Relaxed structures: ZrSnTe4

In ZrSnTe4, every Zr atom was replaced by Ti, Mo or Hf. Each began in the structure of ZrSnTe4, and the atoms and the lattice relaxed within its symmetry.

ZrSnTe4 (P2/m), relaxed in rev-vdW-DF2 (VASP):
{"group": "P2/m", "cell": {"a": 6.496, "b": 3.955, "c": 7.417, "beta": 90.95}, "sites": [["Sn", "1a", 0, 0, 0], ["Te", "2m", 0.2713, 0, 0.3439], ["Te", "2n", 0.2697, 0.5, 0.8178], ["Zr", "1f", 0, 0.5, 0.5]]}

ZrSnTe4 (P2/m), relaxed in optB88-vdW (CP2K):
{"group": "P2/m", "cell": {"a": 6.687, "b": 4.042, "c": 7.498, "beta": 90.97}, "sites": [["Sn", "1a", 0, 0, 0], ["Te", "2m", 0.2644, 0, 0.347], ["Te", "2n", 0.2652, 0.5, 0.817], ["Zr", "1f", 0, 0.5, 0.5]]}

TiSnTe4 (P2/m), relaxed in rev-vdW-DF2 (VASP):
{"group": "P2/m", "cell": {"a": 6.299, "b": 3.876, "c": 7.346, "beta": 93.08}, "sites": [["Sn", "1a", 0, 0, 0], ["Te", "2m", 0.2616, 0, 0.3572], ["Te", "2n", 0.2729, 0.5, 0.8071], ["Ti", "1f", 0, 0.5, 0.5]]}

TiSnTe4 (P2/m), relaxed in optB88-vdW (CP2K):
{"group": "P2/m", "cell": {"a": 6.493, "b": 3.966, "c": 7.436, "beta": 92.83}, "sites": [["Sn", "1a", 0, 0, 0], ["Te", "2m", 0.2546, 0, 0.3585], ["Te", "2n", 0.2682, 0.5, 0.8058], ["Ti", "1f", 0, 0.5, 0.5]]}

MoSnTe4 (P2/m), unstable to distortion according to a learned potential, relaxed in optB88-vdW (CP2K):
{"group": "P2/m", "cell": {"a": 6.35, "b": 3.808, "c": 7.708, "beta": 95.33}, "sites": [["Mo", "1f", 0, 0.5, 0.5], ["Sn", "1a", 0, 0, 0], ["Te", "2m", 0.2561, 0, 0.356], ["Te", "2n", 0.2755, 0.5, 0.7957]]}

HfSnTe4 (P2/m), relaxed in rev-vdW-DF2 (VASP):
{"group": "P2/m", "cell": {"a": 6.537, "b": 3.95, "c": 7.38, "beta": 91.29}, "sites": [["Hf", "1f", 0, 0.5, 0.5], ["Sn", "1a", 0, 0, 0], ["Te", "2m", 0.2668, 0, 0.3468], ["Te", "2n", 0.2676, 0.5, 0.8167]]}

HfSnTe4 (P2/m), relaxed in optB88-vdW (CP2K):
{"group": "P2/m", "cell": {"a": 6.727, "b": 4.033, "c": 7.463, "beta": 91.24}, "sites": [["Hf", "1f", 0, 0.5, 0.5], ["Sn", "1a", 0, 0, 0], ["Te", "2m", 0.2598, 0, 0.3494], ["Te", "2n", 0.263, 0.5, 0.8151]]}

TiSnTe4 (P2/m), held on the lattice of ZrSnTe4, relaxed in rev-vdW-DF2 (VASP):
{"group": "P2/m", "cell": {"a": 6.496, "b": 3.955, "c": 7.418, "beta": 90.95}, "sites": [["Sn", "1a", 0, 0, 0], ["Te", "2m", 0.2521, 0, 0.3511], ["Te", "2n", 0.262, 0.5, 0.7997], ["Ti", "1f", 0, 0.5, 0.5]]}

TiSnTe4 (P2/m), held on the lattice of ZrSnTe4, relaxed in optB88-vdW (CP2K):
{"group": "P2/m", "cell": {"a": 6.687, "b": 4.042, "c": 7.498, "beta": 90.96}, "sites": [["Sn", "1a", 0, 0, 0], ["Te", "2m", 0.2466, 0, 0.3538], ["Te", "2n", 0.2584, 0.5, 0.7986], ["Ti", "1f", 0, 0.5, 0.5]]}
